Relaxed structures: ScAl2

Films of ScAl2 with (11-20) faces were cut to different thicknesses. Each has the bulk's composition, and bare surfaces. The in-plane lattice was held at the bulk's, and all atoms relaxed.

ScAl2 (P6/mmm), relaxed in r2SCAN:
{"group": "P6/mmm", "cell": {"a": 4.464, "c": 3.162}, "sites": [["Al", "2d", "1/3", "2/3", 0.5], ["Sc", "1a", 0, 0, 0]]}

ScAl2 (P6/mmm), relaxed in PBEsol:
{"group": "P6/mmm", "cell": {"a": 4.453, "c": 3.13}, "sites": [["Al", "2d", "1/3", "2/3", 0.5], ["Sc", "1a", 0, 0, 0]]}

The (11-20) surface of ScAl2 (P6/mmm), 6.7 Å film, relaxed in r2SCAN:
9
Lattice="7.7313 0 0 0 3.1623 0 0 0 17.4549" pbc="T T F"
Al 1.352 1.581 6.389
Al 6.379 1.581 6.389
Sc 3.866 0 6.553
Sc 0 0 8.727
Al 2.566 1.581 8.727
Al 5.166 1.581 8.727
Sc 3.866 0 10.902
Al 1.352 1.581 11.066
Al 6.379 1.581 11.066

The (11-20) surface of ScAl2 (P6/mmm), 6.7 Å film, relaxed in PBEsol:
9
Lattice="7.7127 0 0 0 3.1301 0 0 0 17.4549" pbc="T T F"
Al 1.352 1.565 6.389
Al 6.361 1.565 6.389
Sc 3.856 0 6.571
Sc 0 0 8.727
Al 2.557 1.565 8.727
Al 5.155 1.565 8.727
Sc 3.856 0 10.884
Al 1.351 1.565 11.066
Al 6.361 1.565 11.066

The (11-20) surface of ScAl2 (P6/mmm), 8.9 Å film, relaxed in r2SCAN:
12
Lattice="7.7313 0 0 0 3.1623 0 0 0 19.6814" pbc="T T F"
Al 1.362 1.581 6.376
Al 6.369 1.581 6.376
Sc 3.866 0 6.57
Sc 0 0 8.667
Al 2.571 1.581 8.718
Al 5.16 1.581 8.718
Sc 3.866 0 11.014
Al 1.295 1.581 10.963
Al 6.436 1.581 10.963
Sc 0 0 13.111
Al 2.504 1.581 13.305
Al 5.227 1.581 13.305

The (11-20) surface of ScAl2 (P6/mmm), 8.9 Å film, relaxed in PBEsol:
12
Lattice="7.7127 0 0 0 3.1301 0 0 0 19.6814" pbc="T T F"
Al 1.361 1.565 6.378
Al 6.352 1.565 6.378
Sc 3.856 0 6.587
Sc 0 0 8.672
Al 2.563 1.565 8.719
Al 5.15 1.565 8.719
Sc 3.856 0 11.009
Al 1.293 1.565 10.962
Al 6.419 1.565 10.962
Sc 0 0 13.094
Al 2.495 1.565 13.304
Al 5.217 1.565 13.304

The (11-20) surface of ScAl2 (P6/mmm), 11.1 Å film, relaxed in r2SCAN:
15
Lattice="7.7313 0 0 0 3.1623 0 0 0 21.9079" pbc="T T F"
Al 1.359 1.581 6.357
Al 6.372 1.581 6.357
Sc 3.866 0 6.571
Sc 0 0 8.696
Al 2.563 1.581 8.7
Al 5.168 1.581 8.7
Sc 3.866 0 10.954
Al 1.286 1.581 10.954
Al 6.445 1.581 10.954
Sc 0 0 13.212
Al 2.563 1.581 13.208
Al 5.168 1.581 13.208
Sc 3.866 0 15.337
Al 1.359 1.581 15.551
Al 6.372 1.581 15.551

The (11-20) surface of ScAl2 (P6/mmm), 11.1 Å film, relaxed in PBEsol:
15
Lattice="7.7127 0 0 0 3.1301 0 0 0 21.9079" pbc="T T F"
Al 1.357 1.565 6.358
Al 6.355 1.565 6.358
Sc 3.856 0 6.586
Sc 0 0 8.706
Al 2.555 1.565 8.702
Al 5.158 1.565 8.702
Sc 3.856 0 10.954
Al 1.284 1.565 10.954
Al 6.428 1.565 10.954
Sc 0 0 13.202
Al 2.555 1.565 13.206
Al 5.158 1.565 13.206
Sc 3.856 0 15.321
Al 1.357 1.565 15.55
Al 6.355 1.565 15.55

The (11-20) surface of ScAl2 (P6/mmm), 13.4 Å film, relaxed in r2SCAN:
18
Lattice="7.7313 0 0 0 3.1623 0 0 0 24.1344" pbc="T T F"
Al 1.359 1.581 6.334
Al 6.372 1.581 6.334
Sc 3.866 0 6.56
Sc 0 0 8.692
Al 2.561 1.581 8.685
Al 5.17 1.581 8.685
Al 1.291 1.581 10.937
Al 6.441 1.581 10.937
Sc 3.866 0 10.968
Sc 0 0 13.166
Al 2.575 1.581 13.197
Al 5.156 1.581 13.197
Sc 3.866 0 15.442
Al 1.305 1.581 15.45
Al 6.426 1.581 15.45
Sc 0 0 17.574
Al 2.507 1.581 17.801
Al 5.224 1.581 17.801

The (11-20) surface of ScAl2 (P6/mmm), 13.4 Å film, relaxed in PBEsol:
18
Lattice="7.7127 0 0 0 3.1301 0 0 0 24.1344" pbc="T T F"
Al 1.357 1.565 6.345
Al 6.355 1.565 6.345
Sc 3.856 0 6.582
Sc 0 0 8.702
Al 2.554 1.565 8.693
Al 5.159 1.565 8.693
Al 1.288 1.565 10.94
Al 6.425 1.565 10.94
Sc 3.856 0 10.971
Sc 0 0 13.163
Al 2.569 1.565 13.195
Al 5.144 1.565 13.195
Sc 3.856 0 15.433
Al 1.302 1.565 15.442
Al 6.41 1.565 15.442
Sc 0 0 17.553
Al 2.499 1.565 17.789
Al 5.214 1.565 17.789
